Relaxed structures: CaLiBi

In CaLiBi, every Bi atom was replaced by As, Sn, Sb or Pb. Each began in the structure of CaLiBi, and the atoms and the lattice relaxed within its symmetry.

CaLiBi (I4/mmm), relaxed in OFR2 (VASP):
{"group": "I4/mmm", "cell": {"a": 4.444, "c": 16.31}, "sites": [["Bi", "4e", 0, 0, 0.3764], ["Ca", "4e", 0, 0, 0.1739], ["Li", "4c", 0, 0.5, 0]]}

CaLiBi (I4/mmm), relaxed in WC (SIESTA):
{"group": "I4/mmm", "cell": {"a": 4.471, "c": 16.395}, "sites": [["Bi", "4e", 0, 0, 0.3753], ["Ca", "4e", 0, 0, 0.1737], ["Li", "4c", 0, 0.5, 0]]}

CaLiAs (I4/mmm), relaxed in OFR2 (VASP):
{"group": "I4/mmm", "cell": {"a": 4.108, "c": 15.106}, "sites": [["As", "4e", 0, 0, 0.3767], ["Ca", "4e", 0, 0, 0.1735], ["Li", "4c", 0, 0.5, 0]]}

CaLiAs (I4/mmm), relaxed in HSE06 (our DFT code):
{"group": "I4/mmm", "cell": {"a": 4.144, "c": 15.306}, "sites": [["As", "4e", 0, 0, 0.3771], ["Ca", "4e", 0, 0, 0.1739], ["Li", "4c", 0, 0.5, 0]]}

CaLiAs (I4/mmm), relaxed in WC (SIESTA):
{"group": "I4/mmm", "cell": {"a": 4.117, "c": 15.212}, "sites": [["As", "4e", 0, 0, 0.3762], ["Ca", "4e", 0, 0, 0.1736], ["Li", "4c", 0, 0.5, 0]]}

CaLiSn (I4/mmm), relaxed in PBEsol (our DFT code):
{"group": "I4/mmm", "cell": {"a": 4.602, "c": 14.34}, "sites": [["Ca", "4e", 0, 0, 0.1688], ["Li", "4c", 0, 0.5, 0], ["Sn", "4e", 0, 0, 0.3907]]}

CaLiSn (I4/mmm), relaxed in OFR2 (VASP):
{"group": "I4/mmm", "cell": {"a": 4.59, "c": 14.39}, "sites": [["Ca", "4e", 0, 0, 0.1689], ["Li", "4c", 0, 0.5, 0], ["Sn", "4e", 0, 0, 0.3905]]}

CaLiSn (I4/mmm), relaxed in HSE06 (our DFT code):
{"group": "I4/mmm", "cell": {"a": 4.712, "c": 14.119}, "sites": [["Ca", "4e", 0, 0, 0.1669], ["Li", "4c", 0, 0.5, 0], ["Sn", "4e", 0, 0, 0.3925]]}

CaLiSn (I4/mmm), relaxed in WC (SIESTA):
{"group": "I4/mmm", "cell": {"a": 4.545, "c": 14.861}, "sites": [["Ca", "4e", 0, 0, 0.1682], ["Li", "4c", 0, 0.5, 0], ["Sn", "4e", 0, 0, 0.388]]}

CaLiSb (I4/mmm), relaxed in PBEsol (our DFT code):
{"group": "I4/mmm", "cell": {"a": 4.361, "c": 16.002}, "sites": [["Ca", "4e", 0, 0, 0.1735], ["Li", "4c", 0, 0.5, 0], ["Sb", "4e", 0, 0, 0.3765]]}

CaLiSb (I4/mmm), relaxed in OFR2 (VASP):
{"group": "I4/mmm", "cell": {"a": 4.379, "c": 16.02}, "sites": [["Ca", "4e", 0, 0, 0.1738], ["Li", "4c", 0, 0.5, 0], ["Sb", "4e", 0, 0, 0.3762]]}

CaLiSb (I4/mmm), relaxed in HSE06 (our DFT code):
{"group": "I4/mmm", "cell": {"a": 4.418, "c": 16.184}, "sites": [["Ca", "4e", 0, 0, 0.1744], ["Li", "4c", 0, 0.5, 0], ["Sb", "4e", 0, 0, 0.3766]]}

CaLiSb (I4/mmm), relaxed in WC (SIESTA):
{"group": "I4/mmm", "cell": {"a": 4.384, "c": 16.068}, "sites": [["Ca", "4e", 0, 0, 0.1736], ["Li", "4c", 0, 0.5, 0], ["Sb", "4e", 0, 0, 0.3754]]}

CaLiPb (I4/mmm), relaxed in PBEsol (our DFT code):
{"group": "I4/mmm", "cell": {"a": 4.626, "c": 14.798}, "sites": [["Ca", "4e", 0, 0, 0.168], ["Li", "4c", 0, 0.5, 0], ["Pb", "4e", 0, 0, 0.3873]]}

CaLiPb (I4/mmm), relaxed in OFR2 (VASP):
{"group": "I4/mmm", "cell": {"a": 4.614, "c": 14.758}, "sites": [["Ca", "4e", 0, 0, 0.1682], ["Li", "4c", 0, 0.5, 0], ["Pb", "4e", 0, 0, 0.3872]]}

CaLiPb (I4/mmm), relaxed in HSE06 (our DFT code):
{"group": "I4/mmm", "cell": {"a": 4.665, "c": 15.096}, "sites": [["Ca", "4e", 0, 0, 0.1685], ["Li", "4c", 0, 0.5, 0], ["Pb", "4e", 0, 0, 0.3886]]}

CaLiPb (I4/mmm), relaxed in WC (SIESTA):
{"group": "I4/mmm", "cell": {"a": 4.566, "c": 15.417}, "sites": [["Ca", "4e", 0, 0, 0.1689], ["Li", "4c", 0, 0.5, 0], ["Pb", "4e", 0, 0, 0.3848]]}

CaLiSn (I4/mmm), held on the lattice of CaLiBi, relaxed in r2SCAN (our DFT code):
{"group": "I4/mmm", "cell": {"a": 4.5, "c": 16.52}, "sites": [["Ca", "4e", 0, 0, 0.1714], ["Li", "4c", 0, 0.5, 0], ["Sn", "4e", 0, 0, 0.3875]]}

CaLiSn (I4/mmm), held on the lattice of CaLiBi, relaxed in PBEsol (our DFT code):
{"group": "I4/mmm", "cell": {"a": 4.446, "c": 16.326}, "sites": [["Ca", "4e", 0, 0, 0.1719], ["Li", "4c", 0, 0.5, 0], ["Sn", "4e", 0, 0, 0.388]]}

CaLiSn (I4/mmm), held on the lattice of CaLiBi, relaxed in OFR2 (VASP):
{"group": "I4/mmm", "cell": {"a": 4.446, "c": 16.303}, "sites": [["Ca", "4e", 0, 0, 0.1719], ["Li", "4c", 0, 0.5, 0], ["Sn", "4e", 0, 0, 0.3874]]}

CaLiSn (I4/mmm), held on the lattice of CaLiBi, relaxed in HSE06 (our DFT code):
{"group": "I4/mmm", "cell": {"a": 4.501, "c": 16.489}, "sites": [["Ca", "4e", 0, 0, 0.1687], ["Li", "4c", 0, 0.5, 0], ["Sn", "4e", 0, 0, 0.3919]]}

CaLiSn (I4/mmm), held on the lattice of CaLiBi, relaxed in WC (SIESTA):
{"group": "I4/mmm", "cell": {"a": 4.471, "c": 16.395}, "sites": [["Ca", "4e", 0, 0, 0.173], ["Li", "4c", 0, 0.5, 0], ["Sn", "4e", 0, 0, 0.3834]]}
